Tetragonal CsSc2P2 from first principles

CsSc2P2 was derived from CsMn2P2 (I4/mmm) by replacing Mn by Sc.

Structure relaxed by PBEsol in the program Quantum ESPRESSO. Relaxed separately: the machine-learned potential MACE-MPA-0.

Computing times, on virtual CPUs of a shared server
Method | k-points | One run
PBEsol (Quantum ESPRESSO) | 10×10×10 | 2.2 min on 6 CPUs
SCAN (VASP) | 10×10×10 | not given
MACE-MPA-0 | n/a | under 1 s on 1 CPU
One run is the wall time to compute the 5-atom cell from scratch, at fixed geometry with those k-points, plus any analysis of its bands, orbitals and charges, which differs between methods.

The cell's proportions changed by 26% as it relaxed. The density of states is a broadened average over interpolated bands, and can be 20% or more from the value at the Fermi level itself. The formation energy's elemental references include orthorhombic P.

Tetragonal, I4/mmm (No. 139), with a = 4.583 Å, c = 14.012 Å
P 4e (0, 0, 1/3)
Sc 4d (0, 1/2, 1/4)
Cs 2a (0, 0, 0)

Method | Formation energy (eV/atom) | Volume per atom (Å³) | Bulk modulus (GPa) | Density of states at E_F (states/eV per atom)
PBEsol | −0.987 | 29.43 | n/a | 0.65
MACE-MPA-0 | −0.931 | 29.71 | 29 | n/a

It has no band gap in PBEsol, and the states at the Fermi level are mainly Sc d.

At 0 K, MACE-MPA-0 finds it unstable, with imaginary vibration at the zone centre (down to 32i cm⁻¹).